Relaxed structures: La2Ir4CoAs3

One point defect at a time was put into La2Ir4CoAs3: As-on-Ir antisite (site 1 of 3); Ar interstitial. The perfect cell has 30 atoms. Its lattice was held, and the atoms relaxed.

La2Ir4CoAs3 (P-4m2), spin-polarized, relaxed in PBEsol:
{"group": "P-4m2", "cell": {"a": 4.191, "c": 10.133}, "sites": [["As", "1b", 0.5, 0.5, 0], ["As", "2g", 0, 0.5, 0.3613], ["Co", "1a", 0, 0, 0], ["Ir", "1c", 0.5, 0.5, 0.5], ["Ir", "1d", 0, 0, 0.5], ["Ir", "2g", 0, 0.5, 0.1226], ["La", "2g", 0, 0.5, 0.7573]]}

A neutral As-on-Ir antisite (site 1 of 3) in La2Ir4CoAs3 (P-4m2), 30-atom cell, spin-polarized, relaxed in PBEsol:
{"group": "C222", "cell": {"a": 5.928, "b": 17.783, "c": 10.133}, "sites": [["As", "2b", 0, 0.5, 0], ["As", "2c", 0, 0.5, 0.5], ["As", "4g", 0, 0.1657, 0], ["As", "4k", 0.25, 0.25, 0.359], ["As", "8l", 0.2289, 0.0898, 0.6429], ["Co", "2a", 0, 0, 0], ["Co", "4g", 0, 0.3335, 0], ["Ir", "2d", 0, 0, 0.5], ["Ir", "4h", 0, 0.1683, 0.5], ["Ir", "4h", 0, 0.3325, 0.5], ["Ir", "4k", 0.25, 0.25, 0.1203], ["Ir", "8l", 0.2492, 0.4172, 0.8781], ["La", "4k", 0.25, 0.25, 0.759], ["La", "8l", 0.2422, 0.4176, 0.2458]]}

A neutral As-on-Ir antisite (site 1 of 3) in La2Ir4CoAs3 (P-4m2), 30-atom cell, spin-polarized, relaxed in r2SCAN (doubtful):
{"group": "C222", "cell": {"a": 5.974, "b": 17.922, "c": 10.243}, "sites": [["As", "2b", 0, 0.5, 0], ["As", "2c", 0, 0.5, 0.5], ["As", "4g", 0, 0.1658, 0], ["As", "4k", 0.25, 0.25, 0.3606], ["As", "8l", 0.2278, 0.0902, 0.6425], ["Co", "2a", 0, 0, 0], ["Co", "4g", 0, 0.3335, 0], ["Ir", "2d", 0, 0, 0.5], ["Ir", "4h", 0, 0.1678, 0.5], ["Ir", "4h", 0, 0.3326, 0.5], ["Ir", "4k", 0.25, 0.25, 0.1221], ["Ir", "8l", 0.2485, 0.4175, 0.8768], ["La", "4k", 0.25, 0.25, 0.7563], ["La", "8l", 0.242, 0.4176, 0.2482]]}

A neutral Ar interstitial in La2Ir4CoAs3 (P-4m2), 30-atom cell, spin-polarized, relaxed in PBEsol:
31
Lattice="4.1914 4.1914 0 -8.3828 4.1914 0 0 0 10.1332" pbc="T T T"
Ar -8.163 4.243 1.139
Ir -5.838 4.215 1.261
Ir -2.02 4.165 1.253
Ir 1.855 4.181 1.359
La -4.159 2.093 2.483
La -0.02 2.277 2.612
La -4.155 6.15 2.566
As -6.243 4.161 3.679
As -2.095 4.213 3.659
As 2.119 4.206 3.723
Ir -2.107 2.143 5.04
Ir -8.338 4.175 4.998
Ir -4.181 4.193 5.082
Ir -0.009 4.207 5.08
Ir -6.271 6.261 5.052
Ir -2.074 6.27 5.069
As -0.022 2.038 6.433
As -4.211 2.153 6.485
As -4.18 6.281 6.457
La 1.99 4.189 7.438
La -2.052 4.179 7.63
La -6.331 4.186 7.713
Ir -0.003 2.198 8.815
Ir -4.129 6.166 8.827
Ir 0.008 6.278 8.858
Co 3.323 4.169 9.306
As 2.115 2.169 10.037
Co -3.99 4.143 10.047
As -2.094 2.057 10.092
Co -0.019 4.221 10.084
As -2.057 6.256 10.122

A neutral Ar interstitial in La2Ir4CoAs3 (P-4m2), 30-atom cell, spin-polarized, relaxed in r2SCAN (doubtful):
31
Lattice="4.2241 4.2241 0 -8.4483 4.2241 0 0 0 10.2434" pbc="T T T"
Ar -8.229 4.264 1.174
Ir -5.869 4.237 1.314
Ir -2.041 4.207 1.304
Ir 1.853 4.208 1.401
La -4.178 2.11 2.514
La -0.02 2.318 2.638
La -4.189 6.169 2.6
As -6.29 4.195 3.739
As -2.108 4.246 3.719
As 2.131 4.238 3.772
Ir -8.41 4.207 5.044
Ir -2.114 2.156 5.093
Ir -4.209 4.225 5.142
Ir -0.01 4.245 5.137
Ir -6.322 6.31 5.104
Ir -2.098 6.324 5.123
As -0.018 2.054 6.491
As -4.242 2.169 6.531
As -4.216 6.332 6.522
La 1.992 4.226 7.505
La -2.064 4.212 7.693
La -6.365 4.219 7.783
Ir -4.211 2.116 8.915
Ir 0.016 2.16 8.881
Ir -4.148 6.267 8.905
Co 3.296 4.21 9.467
Co -4.03 4.197 10.131
As -2.107 2.093 10.202
As 2.136 2.158 10.152
Co -0.028 4.238 10.163
As -2.054 6.304 10.222
